NaAg2BiBr6 (R3)

The starting structure is a calculated one from the Alexandria database (agm004955074).

Method
r2SCAN: meta-GGA DFT (our DFT code), gave the structure
G0W0@r2SCAN: many-body GW (VASP), at the r2SCAN geometry
PBEsol: plane-wave DFT (our DFT code), relaxed for itself

Computing times, on virtual CPUs of a shared AMD EPYC server
Method | k-points | One run
r2SCAN (our DFT code) | 5×5×5 | 86 s on 1 CPU
PBEsol (our DFT code) | 5×5×5 | 46 s on 1 CPU
r2SCAN+rVV10 (VASP) | 5×5×5 | not given
TM (VASP) | 5×5×5 | not given
HSE06 (our DFT code) | 3×3×3 | 43 s on 2 CPUs
DD-r2SCANH (our DFT code) | 3×3×3 | 70 s on 2 CPUs
G0W0@r2SCAN (VASP) | 2×2×2 | not given
evGW@r2SCAN (VASP) | 2×2×2 | not given
One run is the wall time to compute the 10-atom cell from scratch, at fixed geometry with those k-points, plus any analysis of its bands, orbitals and charges, which differs between methods. One run of DD-r2SCANH (our DFT code) leaves out the run for its permittivity.

The G0W0@r2SCAN gap is rough, as its basis and k-mesh aren't fully converged. Spin-orbit coupling is left out of the properties listed below, though the crystal holds Bi. The formation energy's elemental references include the Br2 molecule.

Structure
The crystal is trigonal (R3). Its primitive cell in fractional coordinates:
a, b, c = 7.817, 7.817, 7.817 Å; α, β, γ = 55.42°, 55.42°, 55.42°
Na 0.9981 0.9981 0.9981
Br 0.217 0.582 0.8981
Br 0.582 0.8981 0.217
Br 0.8981 0.217 0.582
Br 0.4167 0.0828 0.6984
Br 0.0828 0.6984 0.4167
Br 0.6984 0.4167 0.0828
Ag 0.8065 0.8065 0.8065
Ag 0.2973 0.2973 0.2973
Bi 0.4899 0.4899 0.4899

Stability
At 0 K, r2SCAN finds no imaginary vibration at the zone centre.

Properties
Property | Method and value
Band gap (eV) | r2SCAN gives 2.69, G0W0@r2SCAN gives 3.88, PBEsol gives 1.99
Formation energy (eV/atom) | r2SCAN gives −0.978, PBEsol gives −0.837
Volume per atom (Å³) | r2SCAN gives 30.18, PBEsol gives 29.08
Mean static permittivity | r2SCAN gives 11.8, PBEsol gives 12.5
Bulk modulus (GPa) | PBEsol gives 28

In r2SCAN the gap is nearly direct; the valence edge is mainly Br p and Ag d; the conduction edge is mainly Bi p and Ag s. evGW@r2SCAN tends to overestimate gaps. The self-consistent evGW@r2SCAN in the program VASP gives a band gap of 4.40 eV.